Computed properties of NbSn2Se2S4 (C2/m)

This crystal was modelled from VSn2S6 (C2/m; itself made from SnS2 by substitution) by replacing V by Nb, then replacing 33.3% of the S by Se in an ordered pattern.

r2SCAN+D3(BJ): meta-GGA DFT (our DFT code), gave the structure
HSE06+D3(BJ): hybrid DFT (our DFT code), relaxed for itself
rVV10: plane-wave DFT (our DFT code), relaxed for itself
HISS: hybrid DFT (our DFT code), at the r2SCAN+D3(BJ) geometry

Computing times, on virtual CPUs of a shared AMD EPYC server
Method | k-points | One run
r2SCAN+D3(BJ) (our DFT code) | 9×9×4 | 1.8 min on 1 CPU
r2SCAN+D3(BJ) (VASP) | 9×9×4 | not given
rVV10 (our DFT code) | 9×9×4 | 77 s on 1 CPU
r2SCAN-L (VASP) | 9×9×4 | not given
r2SCAN+D3(BJ)-ATM (our DFT code) | 9×9×4 | 64 s on 1 CPU
HISS (our DFT code) | 9×9×4 | 1.7 min on 8 CPUs
HSE06+D3(BJ) (our DFT code) | 9×9×4 | 64 s on 8 CPUs
One run is the wall time to compute the 9-atom cell from scratch, at fixed geometry with those k-points, plus any analysis of its bands, orbitals and charges, which differs between methods.

The formation energy's elemental references include the S8 molecule. HSE06+D3(BJ) (our DFT code): In tests on layered crystals, this functional made a layer's own lattice about 1% too small, and put the layers about 3% too close. HSE06+D3(BJ) tends to make a metal's bands too wide and its moments too large, so a GGA is often nearer to measurement. HISS tends to make a metal's bands too wide and its moments too large, so a GGA is often nearer to measurement. HISS is a doubly range-separated hybrid on PBE, with exact exchange only at middle range. The density of states is a broadened average over interpolated bands, and can be 20% or more from the value at the Fermi level itself.

The crystal is monoclinic (C2/m). Its primitive cell in POSCAR format:
NbSn2Se2S4
1.0
0 -3.5971 0
-6.8042 1.7986 -0.212
2.3213 0 -8.5386
S Se Nb Sn
4 2 1 2
Direct
0.3686 0.7371 0.4699
0.6314 0.2629 0.5301
0.304 0.608 0.8615
0.696 0.392 0.1385
0.0182 0.0364 0.7982
0.9818 0.9636 0.2018
0 0 0.5
0.3307 0.6614 0.166
0.6693 0.3386 0.834

Its r2SCAN+D3(BJ) energy of mixing from NbSn2S6 and NbSn2Se6 in the C2/m structure is +10 meV/atom.

Formation energy (eV/atom): r2SCAN+D3(BJ) gives −0.685, HSE06+D3(BJ) gives −0.663, rVV10 gives −0.581
Volume per atom (Å³): r2SCAN+D3(BJ) gives 23.42, HSE06+D3(BJ) gives 21.93, rVV10 gives 24.07
Density of states within 0.4 eV of E_F (states/eV per atom): r2SCAN+D3(BJ) gives 0.29, HSE06+D3(BJ) gives 0.18, rVV10 gives 0.36, HISS gives 0.17

It has no band gap in r2SCAN+D3(BJ). It has none in HISS or HSE06+D3(BJ) either.